Relaxed structures: CrTiHfN3

Biaxial strain was applied to CrTiHfN3 in the (001) plane. Positive strain is tensile. Indices refer to the conventional cell of the ordered crystal (Imm2). The atoms and the rest of the lattice relaxed, so that the only stress is the imposed one.

CrTiHfN3 (Imm2), spin-polarized, relaxed in PBEsol (Quantum ESPRESSO):
{"group": "Imm2", "cell": {"a": 3.039, "b": 4.317, "c": 9.006}, "sites": [["Cr", "2a", 0, 0, 0.6719], ["Hf", "2a", 0, 0, 0.0024], ["N", "2b", 0, 0.5, 0.0018], ["N", "2b", 0, 0.5, 0.3248], ["N", "2b", 0, 0.5, 0.6721], ["Ti", "2a", 0, 0, 0.3271]]}

CrTiHfN3 (Imm2), -1% biaxial strain in the (001) plane, spin-polarized, relaxed in PBEsol (Quantum ESPRESSO):
{"group": "Imm2", "cell": {"a": 3.008, "b": 4.274, "c": 9.078}, "sites": [["Cr", "2a", 0, 0, 0.673], ["Hf", "2a", 0, 0, 0.003], ["N", "2b", 0, 0.5, 0.0012], ["N", "2b", 0, 0.5, 0.325], ["N", "2b", 0, 0.5, 0.672], ["Ti", "2a", 0, 0, 0.3259]]}

CrTiHfN3 (Imm2), +1% biaxial strain in the (001) plane, spin-polarized, relaxed in PBEsol (Quantum ESPRESSO):
{"group": "Imm2", "cell": {"a": 3.069, "b": 4.36, "c": 8.937}, "sites": [["Cr", "2a", 0, 0, 0.6706], ["Hf", "2a", 0, 0, 0.0019], ["N", "2b", 0, 0.5, 0.0022], ["N", "2b", 0, 0.5, 0.3249], ["N", "2b", 0, 0.5, 0.6721], ["Ti", "2a", 0, 0, 0.3284]]}

CrTiHfN3 (Imm2), +2% biaxial strain in the (001) plane, other dimensions held, spin-polarized, relaxed in PBEsol (Quantum ESPRESSO):
{"group": "Imm2", "cell": {"a": 3.099, "b": 4.403, "c": 9.006}, "sites": [["Cr", "2a", 0, 0, 0.671], ["Hf", "2a", 0, 0, 0.0021], ["N", "2b", 0, 0.5, 0.0021], ["N", "2b", 0, 0.5, 0.3255], ["N", "2b", 0, 0.5, 0.6715], ["Ti", "2a", 0, 0, 0.3278]]}
